Relaxed structures: TiNb3Ru6Al2

Films of TiNb3Ru6Al2 with (10-10) faces were cut to different thicknesses. Each has the bulk's composition, and bare surfaces. Indices refer to the conventional cell of the ordered crystal (P-3m1). On the cubic axes of the simpler crystal in which Al and Ti aren't told apart, (10-10) is of the type {211}. The in-plane lattice was held at the bulk's, and all atoms relaxed.

The (10-10) surface of TiNb3Ru6Al2 (P-3m1), 3.8 Å film, relaxed in PBEsol (Quantum ESPRESSO):
12
Lattice="4.3368 0 0 0 10.6672 0 0 0 15.504" pbc="T T F"
Al 0 3.575 6.527
Nb 0 8.858 6.575
Ru 0 1.005 6.745
Ru 0 6.208 6.652
Ru 2.168 8.003 7.627
Ti 2.168 0 7.752
Nb 2.168 5.334 7.752
Ru 2.168 2.664 7.877
Ru 0 9.662 8.759
Nb 0 1.809 8.929
Ru 0 4.459 8.852
Al 0 7.092 8.977

The (10-10) surface of TiNb3Ru6Al2 (P-3m1), 7.5 Å film, relaxed in PBEsol (Quantum ESPRESSO):
24
Lattice="4.3368 0 0 0 10.6672 0 0 0 19.26" pbc="T T F"
Al 0 3.603 6.6
Nb 0 8.919 6.593
Ru 0 0.854 6.713
Ru 0 6.223 6.708
Ti 2.168 0.073 7.639
Nb 2.168 5.359 7.651
Ru 2.168 8.147 7.709
Ru 2.168 2.728 7.797
Nb 0 1.862 8.996
Al 0 7.108 9.037
Ru 0 9.8 8.993
Ru 0 4.481 9.066
Al 2.168 3.56 10.223
Ru 2.168 6.186 10.194
Ru 2.168 0.867 10.267
Nb 2.168 8.806 10.264
Ru 0 7.939 11.463
Ru 0 2.52 11.551
Nb 0 5.309 11.609
Ti 0 10.594 11.621
Ru 2.168 9.813 12.547
Ru 2.168 4.444 12.552
Nb 2.168 1.748 12.667
Al 2.168 7.065 12.66

The (10-10) surface of TiNb3Ru6Al2 (P-3m1), 11.3 Å film, relaxed in PBEsol (Quantum ESPRESSO):
36
Lattice="4.3368 0 0 0 10.6672 0 0 0 23.016" pbc="T T F"
Nb 0 8.938 6.54
Al 0 3.612 6.584
Ru 0 0.831 6.726
Ru 0 6.211 6.722
Ti 2.168 0.066 7.643
Nb 2.168 5.361 7.642
Ru 2.168 8.155 7.722
Ru 2.168 2.74 7.805
Nb 0 1.869 8.966
Al 0 7.121 9.021
Ru 0 9.786 8.995
Ru 0 4.481 9.062
Al 2.168 3.567 10.247
Nb 2.168 8.827 10.227
Ru 2.168 0.85 10.261
Ru 2.168 6.229 10.256
Ti 0 0 11.508
Ru 0 2.632 11.517
Nb 0 5.334 11.508
Ru 0 8.035 11.499
Nb 2.168 1.84 12.789
Ru 2.168 4.438 12.76
Al 2.168 7.1 12.769
Ru 2.168 9.818 12.755
Ru 0 0.881 14.021
Al 0 3.546 13.995
Ru 0 6.186 13.954
Nb 0 8.798 14.05
Ru 2.168 7.927 15.211
Ru 2.168 2.512 15.294
Nb 2.168 5.307 15.374
Ti 2.168 10.602 15.373
Ru 0 4.456 16.294
Ru 0 9.837 16.29
Al 0 7.055 16.432
Nb 0 1.729 16.476
